Relaxed structures: CuAsF4

In CuAsF4 at 8 GPa, every Cu atom was replaced by Li, Ag or Au. Each began in the structure of CuAsF4, and the atoms and the lattice relaxed at 8 GPa within its symmetry.

CuAsF4 (Cmmm), at 8 GPa, spin-polarized, relaxed in PBEsol (VASP):
{"group": "Cmmm", "cell": {"a": 6.499, "b": 6.578, "c": 3.407}, "sites": [["As", "2c", 0, 0.5, 0.5], ["Cu", "2a", 0, 0, 0], ["F", "4h", 0.1964, 0, 0.5], ["F", "4i", 0, 0.3044, 0]]}

LiAsF4 (Cmmm), at 8 GPa, relaxed in PBEsol (VASP):
{"group": "Cmmm", "cell": {"a": 6.349, "b": 6.424, "c": 3.193}, "sites": [["As", "2c", 0, 0.5, 0.5], ["F", "4h", 0.1925, 0, 0.5], ["F", "4i", 0, 0.292, 0], ["Li", "2a", 0, 0, 0]]}

AgAsF4 (Cmmm), at 8 GPa, relaxed in PBEsol (VASP):
{"group": "Cmmm", "cell": {"a": 7.226, "b": 7.242, "c": 3.233}, "sites": [["Ag", "2a", 0, 0, 0], ["As", "2c", 0, 0.5, 0.5], ["F", "4h", 0.2317, 0, 0.5], ["F", "4i", 0, 0.3157, 0]]}

AuAsF4 (Cmmm), at 8 GPa, relaxed in PBEsol (VASP):
{"group": "Cmmm", "cell": {"a": 7.598, "b": 8.116, "c": 2.702}, "sites": [["As", "2c", 0, 0.5, 0.5], ["Au", "2a", 0, 0, 0], ["F", "4g", 0.2333, 0.5, 0], ["F", "4j", 0, 0.2697, 0.5]]}
